Relaxed structures: TaNbN2

In TaNbN2, every N atom was replaced by C or P. Each began in the structure of TaNbN2, and the atoms and the lattice relaxed within its symmetry.

TaNbN2 (P3m1), unstable to distortion according to a learned potential, relaxed in vdW-DF-C09 (SIESTA):
{"group": "P3m1", "cell": {"a": 3.136, "c": 6.06}, "sites": [["N", "1a", 0, 0, 0.8593], ["N", "1c", "2/3", "1/3", 0.3519], ["Nb", "1a", 0, 0, 0.5302], ["Ta", "1c", "2/3", "1/3", 0.0286]]}

TaNbC2 (P-6m2), relaxed in vdW-DF-C09 (SIESTA):
{"group": "P-6m2", "cell": {"a": 3.688, "c": 4.411}, "sites": [["C", "1c", "1/3", "2/3", 0], ["C", "1f", "2/3", "1/3", 0.5], ["Nb", "1e", "2/3", "1/3", 0], ["Ta", "1d", "1/3", "2/3", 0.5]]}

TaNbP2 (P3m1), unstable to distortion according to a learned potential, relaxed in vdW-DF-C09 (SIESTA):
{"group": "P3m1", "cell": {"a": 3.348, "c": 7.782}, "sites": [["Nb", "1a", 0, 0, 0.5378], ["P", "1a", 0, 0, 0.8484], ["P", "1c", "2/3", "1/3", 0.3463], ["Ta", "1c", "2/3", "1/3", 0.0375]]}

TaNbC2 (P3m1), held on the lattice of TaNbN2, relaxed in vdW-DF-C09 (SIESTA):
{"group": "P3m1", "cell": {"a": 3.136, "c": 6.061}, "sites": [["C", "1a", 0, 0, 0.866], ["C", "1c", "2/3", "1/3", 0.3624], ["Nb", "1a", 0, 0, 0.5215], ["Ta", "1c", "2/3", "1/3", 0.02]]}
